Relaxed structures: Ga2Al3Sb5

In Ga2Al3Sb5, one Ga atom in 6 was replaced by Si, Cd or Sn. All runs used one cell of 30 atoms, in which the atoms and the lattice relaxed.

Si substituting for Ga in Ga2Al3Sb5 (C2), 1 in 6, relaxed in r2SCAN:
30
Lattice="-6.8977 -0.0029 6.8962 6.8959 0.0003 6.8943 -6.8947 9.266 -0.0008" pbc="T T T"
Sb -2.059 3.37 0.685
Al -4.117 4.936 1.36
Sb 0.675 0.311 2.044
Ga -1.377 1.847 2.763
Sb -3.426 6.505 3.437
Sb -3.438 0.318 3.471
Ga -5.508 1.859 4.121
Ga -5.514 8.055 4.113
Sb -0.693 3.375 4.834
Sb -7.557 6.486 4.814
Al -2.746 4.938 5.521
Al -9.639 8.008 5.519
Sb 2.07 0.3 6.198
Sb -4.828 3.395 6.2
Al 0.023 1.852 6.916
Al -6.91 4.935 6.888
Al -0.016 8.005 6.886
Sb -2.06 0.293 7.614
Sb -2.093 6.48 7.601
Al -4.149 1.858 8.288
Al -4.148 8.051 8.293
Sb 0.694 3.418 8.975
Sb -6.236 6.493 8.98
Ga -1.377 4.947 9.659
Si -8.276 8.027 9.658
Sb -3.457 3.426 10.336
Ga -5.542 4.932 11.053
Sb -0.69 0.298 11.694
Al -2.779 1.853 12.387
Sb -4.828 6.481 13.095

Si substituting for Ga in Ga2Al3Sb5 (C2), 1 in 6, relaxed in PBEsol:
30
Lattice="-6.8982 -0.007 6.8745 6.8804 0.0035 6.8566 -6.8823 9.2409 0.0066" pbc="T T T"
Sb -2.054 3.358 0.683
Al -4.108 4.92 1.357
Sb 0.669 0.314 2.034
Ga -1.378 1.841 2.753
Sb -3.421 6.5 3.423
Sb -3.435 0.322 3.466
Ga -5.513 8.03 4.097
Sb -0.697 3.368 4.812
Sb -7.548 6.465 4.798
Al -2.749 4.923 5.496
Al -9.628 7.977 5.509
Sb 2.06 0.298 6.166
Sb -4.828 3.382 6.177
Al 0.02 1.847 6.89
Al -6.908 4.916 6.869
Al -0.026 7.983 6.853
Sb -2.062 0.29 7.591
Sb -2.096 6.459 7.573
Al -4.152 1.848 8.26
Al -4.145 8.029 8.266
Sb 0.688 3.415 8.939
Sb -6.236 6.48 8.953
Ga -1.384 4.928 9.619
Si -8.272 8.001 9.625
Sb -3.467 3.427 10.293
Ga 1.374 1.852 10.965
Ga -5.551 4.916 11.014
Sb -0.703 0.3 11.635
Al -2.795 1.845 12.33
Sb -4.837 6.465 13.042

Cd substituting for Ga in Ga2Al3Sb5 (C2), 1 in 6, relaxed in r2SCAN:
30
Lattice="-6.9121 0.0026 6.9071 6.9175 -0.0034 6.9125 -6.9188 9.2632 -0.0032" pbc="T T T"
Sb -2.086 3.414 0.727
Al -4.187 4.936 1.41
Sb 0.699 0.304 2.121
Ga -1.379 1.852 2.769
Sb -3.471 0.324 3.411
Sb -3.551 6.455 3.49
Ga -5.525 1.861 4.147
Ga -5.566 8.009 4.174
Sb -0.672 3.42 4.803
Sb -7.645 6.492 4.839
Al -2.768 4.939 5.525
Al -9.72 8.052 5.49
Al 4.176 1.853 5.563
Sb 2.074 0.306 6.213
Sb -4.842 3.394 6.208
Al -0.021 1.852 6.876
Al -6.91 4.935 6.9
Al 0.038 8.04 6.934
Sb -2.114 0.354 7.514
Sb -2.03 6.478 7.596
Al -4.153 1.861 8.288
Al -4.123 8.003 8.26
Sb 0.66 3.368 8.983
Sb -6.14 6.433 8.954
Ga -1.378 4.941 9.68
Cd -8.292 8.033 9.668
Sb -3.425 3.384 10.377
Ga -5.493 4.931 11.022
Sb -0.642 0.357 11.828
Sb -4.839 6.461 13.115

Cd substituting for Ga in Ga2Al3Sb5 (C2), 1 in 6, relaxed in PBEsol:
30
Lattice="-6.884 0.0013 6.8798 6.8882 -0.0023 6.884 -6.8886 9.2278 -0.0028" pbc="T T T"
Sb -2.077 3.4 0.728
Al -4.169 4.917 1.407
Sb 0.695 0.301 2.116
Ga -1.372 1.843 2.758
Sb -3.458 0.325 3.396
Sb -3.526 6.44 3.474
Ga -5.503 1.852 4.13
Ga -5.542 7.977 4.159
Sb -0.668 3.409 4.781
Sb -7.613 6.468 4.819
Al 4.16 1.846 5.54
Al -2.757 4.92 5.503
Al -9.682 8.021 5.468
Sb 2.064 0.306 6.186
Sb -4.822 3.378 6.183
Al -0.023 1.846 6.848
Al -6.882 4.916 6.873
Al 0.041 8.011 6.905
Sb -2.102 0.344 7.492
Sb -2.019 6.453 7.566
Al -4.105 7.973 8.224
Al -4.137 1.852 8.257
Sb 0.656 3.355 8.949
Sb -6.123 6.416 8.921
Ga -1.371 4.923 9.641
Cd -8.258 8.001 9.629
Sb -3.41 3.373 10.336
Ga -5.472 4.911 10.975
Sb -0.641 0.349 11.769
Sb -4.819 6.431 13.061

Sn substituting for Ga in Ga2Al3Sb5 (C2), 1 in 6, relaxed in r2SCAN:
30
Lattice="-6.9404 0.0033 6.9354 6.9394 -0.002 6.9344 -6.9434 9.3243 0.0014" pbc="T T T"
Sb -2.088 3.419 0.72
Al -4.191 4.948 1.375
Sb 0.686 0.308 2.098
Ga -1.387 1.858 2.778
Sb -3.471 0.319 3.448
Sb -3.608 6.448 3.52
Ga -5.509 1.896 4.147
Ga -5.602 8.104 4.181
Sb -0.69 3.42 4.835
Sb -7.651 6.534 4.852
Al -9.744 8.067 5.505
Al 4.15 1.888 5.57
Al -2.766 4.952 5.581
Sb 2.081 0.312 6.236
Sb -4.86 3.421 6.238
Al 0.017 1.888 6.915
Al -6.955 4.948 6.897
Al 0.023 8.058 6.972
Sb -2.137 0.402 7.502
Sb -2.066 6.524 7.635
Al -4.206 1.893 8.335
Al -4.13 8.095 8.301
Sb 0.668 3.416 9.018
Sb -6.123 6.431 8.97
Ga -1.388 4.98 9.715
Sn -8.328 8.083 9.715
Sb -3.451 3.423 10.407
Ga -5.533 4.938 11.111
Sb -0.632 0.409 11.918
Sb -4.861 6.514 13.169

Sn substituting for Ga in Ga2Al3Sb5 (C2), 1 in 6, relaxed in PBEsol:
30
Lattice="-6.9366 0.0079 6.9132 6.9228 -0.0068 6.8993 -6.9395 9.3088 0.0076" pbc="T T T"
Sb -2.086 3.41 0.72
Al -4.184 4.938 1.369
Sb 0.677 0.31 2.087
Ga -1.389 1.854 2.769
Sb -3.467 0.327 3.443
Sb -3.608 6.447 3.507
Ga -5.506 1.893 4.13
Ga -5.603 8.091 4.165
Sb -0.695 3.413 4.814
Sb -7.645 6.524 4.837
Al 4.132 1.881 5.537
Al -9.737 8.05 5.493
Al -2.767 4.94 5.559
Sb 2.069 0.309 6.207
Sb -4.862 3.415 6.213
Al 0.015 1.885 6.89
Al -6.955 4.94 6.875
Al 0.007 8.034 6.939
Sb -2.138 0.402 7.481
Sb -2.077 6.508 7.609
Al -4.21 1.889 8.308
Al -4.133 8.082 8.273
Sb -6.129 6.427 8.945
Sb 0.657 3.414 8.986
Ga -1.397 4.967 9.677
Sn -8.328 8.068 9.681
Sb -3.46 3.426 10.366
Ga -5.54 4.928 11.073
Sb -0.647 0.409 11.861
Sb -4.873 6.503 13.117
